Relaxed structures: SiC

The amount of N in SiC was varied, by putting it in place of one C atom (site 6 of 7) in cells of 42 and 14 atoms. In each cell the atoms and the lattice relaxed.

N substituting for C (site 6 of 7) in SiC (R3m), 4.76% N, relaxed in PBEsol (Quantum ESPRESSO):
42
Lattice="4.6121 -2.6628 0.0004 -0.0015 5.323 -0.0002 1.5384 -0.8882 17.5829" pbc="T T T"
Si 0 0.002 0
Si 3.073 -0.002 0
Si 1.537 2.661 0
C 4.612 -2.662 1.883
C 3.074 -0.001 1.882
C 1.537 2.661 1.882
Si 1.537 -0.888 2.511
Si 4.611 -0.888 2.511
Si 3.073 1.774 2.511
C 4.611 -0.887 4.398
C 3.072 1.774 4.398
C 1.534 4.435 4.397
Si 3.075 -1.774 5.029
Si 1.536 0.886 5.029
Si 4.61 0.887 5.03
C 3.081 -1.776 6.925
C 1.541 0.882 6.924
C 4.613 0.885 6.925
Si 4.618 -0.888 7.546
Si 3.073 1.774 7.546
Si 1.539 4.429 7.545
C 4.615 -0.885 9.441
C 3.067 1.777 9.442
C 1.535 4.431 9.441
Si 4.612 -2.663 10.038
Si 3.074 -0.001 10.038
Si 1.535 2.662 10.018
C 4.614 -2.663 11.921
C 3.075 -0.003 11.921
N 1.538 2.66 11.923
Si 3.089 -1.77 12.558
Si 1.539 0.871 12.557
Si 4.6 0.893 12.556
C 1.537 0.898 14.426
C 4.622 0.88 14.425
C 3.063 3.542 14.426
Si 4.612 -2.663 15.065
Si 3.075 -0.001 15.065
Si 1.537 2.661 15.083
C 4.613 -2.663 16.944
C 3.075 -0.001 16.944
C 1.537 2.661 16.955

N substituting for C (site 6 of 7) in SiC (R3m), 14.3% N, relaxed in PBEsol (Quantum ESPRESSO):
14
Lattice="-3.0783 0 0 -1.5392 -2.6659 0 0 1.7773 17.4417" pbc="T T T"
C -3.078 0 1.864
Si -1.539 -0.889 2.484
C -1.539 -0.889 4.377
Si -3.078 -1.777 4.995
C -3.078 -1.777 6.901
Si -1.539 -0.889 7.508
C -1.539 -0.889 9.42
Si -3.078 0 9.969
N -3.078 0 11.822
Si -1.539 0.889 12.424
C -1.539 0.889 14.262
Si -3.078 0 14.928
C -3.078 0 16.792
Si -1.539 -0.889 17.427
